Computed properties of LiLaTe2 (P3m1)

LiLaTe2 was modelled from LiYTe2 (P3m1) by replacing Y by La.

Method
Structure relaxed by PBEsol in the program VASP. Relaxed separately: the hybrid HSE06 (VASP) and the machine-learned potential PET-OMat-S.

Computing times, on virtual CPUs of a shared Intel Xeon server
Method | k-points | One run
PBEsol (VASP) | 8×8×4 | 40 s on 1 CPU
r2SCAN (VASP) | 8×8×4 | 2.4 min on 1 CPU
TM (VASP) | 8×8×4 | 1.9 min on 1 CPU
DD-r2SCANH (VASP) | 4×4×2 | 2.1 min on 1 CPU
HSE06 (VASP) | 4×4×2 | 2.3 min on 2 CPUs
PET-OMat-S | n/a | under 1 s on 1 CPU
One run is the wall time to compute the 4-atom cell from scratch, at fixed geometry with those k-points, plus any analysis of its bands, orbitals and charges, which differs between methods. One run of DD-r2SCANH (VASP) leaves out the run for its permittivity. Semilocal runs correct the energies, forces and stresses of HSE06 (VASP) for a coarse k-mesh, and a single run's time leaves them out.

Spin-orbit coupling is left out of the properties listed below, though the crystal holds Te. The HSE06 k-mesh is coarse, which can put its gap about 0.05 eV off.

Structure
The crystal is trigonal (P3m1). Its primitive cell in JSON:
{"lattice_angstrom": [[4.5541, 0.0, 0.0], [-2.277, 3.9439, 0.0], [0.0, 0.0, 7.4495]], "species": ["Li", "La", "Te", "Te"], "fractional": [[0.0, 0.0, 0.0059], [0.3333, 0.6667, 0.4119], [0.0, 0.0, 0.6404], [0.6667, 0.3333, 0.1541]]}

Li has 4 Te at 2.72 to 2.85 Å; La has 6 Te at 3.13 to 3.26 Å.

Properties
Band gap (eV): PBEsol gives 1.58, HSE06 gives 2.32
Formation energy (eV/atom): PBEsol gives −1.310, HSE06 gives −1.575, PET-OMat-S gives −1.372
Volume per atom (Å³): PBEsol gives 33.45, HSE06 gives 34.60, PET-OMat-S gives 35.01
Mean static permittivity: PBEsol gives 13.5
Bulk modulus (GPa): PBEsol gives 27, PET-OMat-S gives 25
Harmonic-mean electron mass (m_e): PBEsol gives 0.761, HSE06 gives 0.721

In PBEsol the gap is indirect; the valence edge is mainly Te p; the conduction edge is mainly La d.

Stability
At 0 K, PBEsol finds a vibration that is very soft or unstable, though PBEsol in the program GPAW finds no imaginary vibration at the zone centre.